Computed properties of Ca4Sn2Te3Se3 (C2/m)

Ca4Sn2Te3Se3 was modelled from Ca2SnTe3 (P-3m1) by replacing 50% of the Te by Se in an ordered pattern.

Our DFT code relaxed the cell in HSE06, with our DFT code's soft PAW datasets, plane waves to 420 eV, Gaussian smearing of 0.02 eV. A copy was also relaxed with r2SCAN (our DFT code) and the machine-learned potential PET-OMat-S.

Computing times, on virtual CPUs of a shared AMD EPYC server
Method | k-points | One run
HSE06 (our DFT code) | 6×6×6 | 83 s on 16 CPUs
HSE06 (VASP) | 4×4×4 | not given
r2SCAN (our DFT code) | 6×6×6 | 2.6 min on 2 CPUs
GLLB-SC (GPAW) | 6×6×6 | not given
TASK (VASP) | 6×6×6 | not given
PET-OMat-S | n/a | under 1 s on 1 CPU
One run is the wall time to compute the 12-atom cell from scratch, at fixed geometry with those k-points, plus any analysis of its bands, orbitals and charges, which differs between methods. Semilocal runs correct the energies, forces and stresses of HSE06 (VASP) for a coarse k-mesh, and a single run's time leaves them out.

Spin-orbit coupling is left out of the properties listed below, though the crystal holds Te.

data_Ca4Sn2Te3Se3
_symmetry_space_group_name_H-M 'C2/m'
_symmetry_Int_Tables_number 12
_cell_length_a 22.89
_cell_length_b 4.367
_cell_length_c 7.549
_cell_angle_alpha 90
_cell_angle_beta 108.96
_cell_angle_gamma 90
loop_
_atom_site_label
_atom_site_fract_x
_atom_site_fract_y
_atom_site_fract_z
Ca1 0.0835 0 0.4118
Ca2 0.4193 0 0.0814
Sn1 0.2581 0 0.2374
Se1 0 0 0
Te1 0 0.5 0.5
Se2 0.159 0 0.8249
Te2 0.3293 0 0.666

Property | Method and value
Band gap (eV) | HSE06 gives 1.82, r2SCAN gives 1.60
Formation energy (eV/atom) | HSE06 gives −1.407, r2SCAN gives −1.471, PET-OMat-S gives −1.298
Volume per atom (Å³) | HSE06 gives 29.73, r2SCAN gives 29.74, PET-OMat-S gives 30.17
Bulk modulus (GPa) | PET-OMat-S gives 41

In HSE06 the gap is direct in this ordered cell; the valence edge is mainly Se p, Te p and Sn s. GLLB-SC in the program GPAW disagrees on the band gap, giving 2.30 eV. The hybrid DD-r2SCANH in the program VASP has no result, as it needs a permittivity, and no sound one was reached.

At 0 K, PBEsol in our DFT code finds no imaginary vibration at the zone centre. Its HSE06 energy of mixing from Ca2SnTe3 and Ca2SnSe3 in the P-3m1 structure is +26 meV/atom.